Relaxed structures: KFeCl4

In KFeCl4, the spins of the Fe atoms were started parallel, alternating in sign from one plane of Fe to the next, or absent. The atoms, the lattice and the sizes of the moments relaxed in each state.

KFeCl4 (P21/c), spins ferromagnetic, relaxed in r2SCAN (VASP):
{"group": "P2_1/c", "cell": {"a": 7.302, "b": 9.882, "c": 12.122, "beta": 126.98}, "sites": [["Cl", "4e", 0.1178, 0.6696, 0.4446], ["Cl", "4e", 0.18, 0.5361, 0.1884], ["Cl", "4e", 0.2686, 0.1817, 0.9447], ["Cl", "4e", 0.3037, 0.548, 0.814], ["Fe", "4e", 0.067, 0.0059, 0.8174], ["K", "4e", 0.432, 0.2444, 0.2531]]}

KFeCl4 (P21/c), spins ferromagnetic, relaxed in PBEsol (VASP):
{"group": "P2_1/c", "cell": {"a": 7.205, "b": 9.921, "c": 12.062, "beta": 126.64}, "sites": [["Cl", "4e", 0.1241, 0.1815, 0.4436], ["Cl", "4e", 0.1779, 0.0464, 0.186], ["Cl", "4e", 0.2654, 0.6685, 0.943], ["Cl", "4e", 0.3044, 0.0332, 0.8117], ["Fe", "4e", 0.068, 0.0065, 0.3174], ["K", "4e", 0.4242, 0.7439, 0.7466]]}

KFeCl4 (started in P21/c), spins alternating (010) planes, relaxed in r2SCAN (VASP):
{"group": "P-1", "cell": {"a": 7.308, "b": 9.68, "c": 9.856, "alpha": 90.01, "beta": 90.0, "gamma": 90.04}, "sites": [["Cl", "2i", 0.0091, 0.1882, 0.0381], ["Cl", "2i", 0.0107, 0.3137, 0.4527], ["Cl", "2i", 0.1727, 0.0549, 0.671], ["Cl", "2i", 0.1748, 0.4451, 0.8196], ["Cl", "2i", 0.3251, 0.0549, 0.3195], ["Cl", "2i", 0.3273, 0.4451, 0.171], ["Cl", "2i", 0.4893, 0.1864, 0.9526], ["Cl", "2i", 0.4909, 0.3118, 0.5381], ["Fe", "2i", 0.2497, 0.1823, 0.4954], ["Fe", "2i", 0.2503, 0.3177, 0.9955], ["K", "2i", 0.1787, 0.7475, 0.2543], ["K", "2i", 0.3213, 0.7524, 0.7543]]}

KFeCl4 (started in P21/c), spins alternating (010) planes, relaxed in PBEsol (VASP):
{"group": "P-1", "cell": {"a": 7.218, "b": 9.667, "c": 9.864, "alpha": 90.02, "beta": 90.0, "gamma": 90.08}, "sites": [["Cl", "2i", 0.0084, 0.312, 0.464], ["Cl", "2i", 0.009, 0.1858, 0.0463], ["Cl", "2i", 0.1763, 0.4438, 0.83], ["Cl", "2i", 0.1786, 0.0562, 0.6807], ["Cl", "2i", 0.3214, 0.4438, 0.1809], ["Cl", "2i", 0.3237, 0.0562, 0.3298], ["Cl", "2i", 0.491, 0.3142, 0.5464], ["Cl", "2i", 0.4916, 0.1881, 0.9639], ["Fe", "2i", 0.2495, 0.3174, 0.0052], ["Fe", "2i", 0.2506, 0.1826, 0.5051], ["K", "2i", 0.177, 0.7524, 0.2452], ["K", "2i", 0.3229, 0.7475, 0.7452]]}

KFeCl4 (P21/c), no spin, relaxed in r2SCAN (VASP):
{"group": "P2_1/c", "cell": {"a": 7.414, "b": 9.406, "c": 11.371, "beta": 125.06}, "sites": [["Cl", "4e", 0.0632, 0.6613, 0.4224], ["Cl", "4e", 0.1505, 0.5323, 0.183], ["Cl", "4e", 0.3072, 0.5514, 0.839], ["Cl", "4e", 0.3152, 0.1518, 0.9738], ["Fe", "4e", 0.0419, 0.0272, 0.8126], ["K", "4e", 0.4726, 0.2476, 0.2852]]}

KFeCl4 (P21/c), no spin, relaxed in PBEsol (VASP) (doubtful: it relaxed to a cell whose proportions differ from the given one's by over 8%):
{"group": "P2_1/c", "cell": {"a": 7.451, "b": 9.283, "c": 11.12, "beta": 125.63}, "sites": [["Cl", "4e", 0.0371, 0.6569, 0.4018], ["Cl", "4e", 0.1356, 0.512, 0.1737], ["Cl", "4e", 0.3137, 0.5689, 0.8448], ["Cl", "4e", 0.3234, 0.1434, 0.9875], ["Fe", "4e", 0.034, 0.0411, 0.8087], ["K", "4e", 0.4958, 0.2363, 0.3123]]}
